Relaxed structures: CsFeS2O8

The amount of N in CsFeS2O8 was varied, by putting it in place of one O atom (2-fold site) in cells of 36 and 12 atoms. In each cell the atoms and the lattice relaxed.

N substituting for O (2-fold site) in CsFeS2O8 (P-3), 4.17% N, spin-polarized, not the ground state, relaxed in r2SCAN:
36
Lattice="-7.3959 -4.2978 -0.0102 -7.3822 4.2739 0.0122 4.9273 -0.0154 -8.758" pbc="T T T"
O -7.35 -1.464 -7.508
O -2.55 -1.488 -7.476
O -4.926 2.822 -7.491
S -7.36 -1.457 -6.052
S -2.46 -1.417 -6.019
S -4.924 2.809 -6.036
N -2.979 -2.829 -5.572
O -1.063 -1.197 -5.585
O -8.239 -0.379 -5.554
O -5.459 1.504 -5.554
O -0.464 1.524 -5.556
O -5.974 -1.244 -5.547
O 1.597 -0.364 -5.539
O -3.303 -0.308 -5.512
O -3.544 2.986 -5.523
Fe -9.893 0.025 -4.429
Fe -4.941 -0.006 -4.363
Fe 0.024 0.018 -4.363
O -6.3 -3.089 -3.205
O -9.368 -1.566 -3.25
O -4.409 -1.566 -3.209
O -6.528 0.311 -3.202
O -1.575 0.336 -3.216
O -8.79 1.199 -3.229
O -3.848 1.185 -3.188
O -6.89 2.711 -3.208
O -11.417 0.307 -3.137
S -4.92 -2.862 -2.692
S -7.41 1.408 -2.717
S -2.455 1.435 -2.719
O -7.424 1.405 -1.263
O -2.436 1.439 -1.263
O -4.95 -2.834 -1.239
Cs -9.884 -0.009 -0.036
Cs -4.912 0.017 -0.01
Cs -7.376 4.237 0.003

N substituting for O (2-fold site) in CsFeS2O8 (P-3), 4.17% N, spin-polarized, not the ground state, relaxed in PBEsol:
36
Lattice="-7.4004 -4.2708 -0.0182 -7.363 4.2063 0.032 4.9294 -0.0301 -8.7518" pbc="T T T"
Cs -4.917 -0.066 -8.696
O -2.453 -1.56 -7.47
O -7.388 -1.484 -7.517
O -4.882 2.812 -7.49
S -7.396 -1.46 -6.053
S -2.428 -1.501 -6.005
S -4.892 2.775 -6.027
O -6 -1.257 -5.552
O -8.262 -0.343 -5.576
O -5.442 1.454 -5.576
N -3 -2.876 -5.461
O -1.038 -1.265 -5.53
O -3.325 -0.399 -5.544
O 1.603 -0.333 -5.535
O -0.512 1.501 -5.526
O -3.507 2.917 -5.494
Fe -9.885 0.004 -4.435
Fe -4.935 -0.044 -4.374
Fe 0.027 -0.001 -4.344
O -9.343 -1.528 -3.295
O -6.295 -3.088 -3.196
O -4.388 -1.568 -3.202
O -6.512 0.244 -3.197
O -1.568 0.336 -3.199
O -8.785 1.154 -3.203
O -3.85 1.193 -3.234
O -6.856 2.655 -3.159
O -11.381 0.217 -3.107
S -4.904 -2.872 -2.686
S -7.398 1.34 -2.692
S -2.462 1.449 -2.742
O -2.465 1.485 -1.278
O -4.929 -2.845 -1.222
O -7.408 1.321 -1.227
Cs -0.012 -0.016 -0.062
Cs -4.909 -0.003 -0.009

N substituting for O (2-fold site) in CsFeS2O8 (P-3), 12.5% N, spin-polarized, not the ground state, relaxed in r2SCAN:
12
Lattice="2.496 4.3128 0.0241 -4.9283 -0.0372 0.0057 -0.0087 0.0576 8.7018" pbc="T T T"
O -0.024 2.862 1.292
S 0.077 2.867 2.751
N -0.457 1.426 3.137
O 1.478 3.029 3.195
O -0.749 3.946 3.317
Fe -0.03 0.136 4.316
O -3.872 1.244 5.504
O -1.992 2.794 5.515
O -1.585 0.396 5.559
S -2.488 1.493 6.011
O -2.529 1.496 7.467
Cs -0.046 0.063 8.649

N substituting for O (2-fold site) in CsFeS2O8 (P-3), 12.5% N, spin-polarized, not the ground state, relaxed in PBEsol:
12
Lattice="2.5125 4.2485 0.0716 -4.8983 -0.0726 -0.0225 0.0411 0.1237 8.7175" pbc="T T T"
O 0.035 2.794 1.308
S 0.097 2.828 2.775
O 1.499 3 3.237
N -0.478 1.434 3.267
O -0.752 3.947 3.279
Fe -0.022 0.146 4.313
O -3.805 1.245 5.506
O -1.882 2.784 5.492
O -1.515 0.368 5.572
S -2.424 1.489 6.005
O -2.438 1.517 7.47
Cs 0.022 0.13 8.686
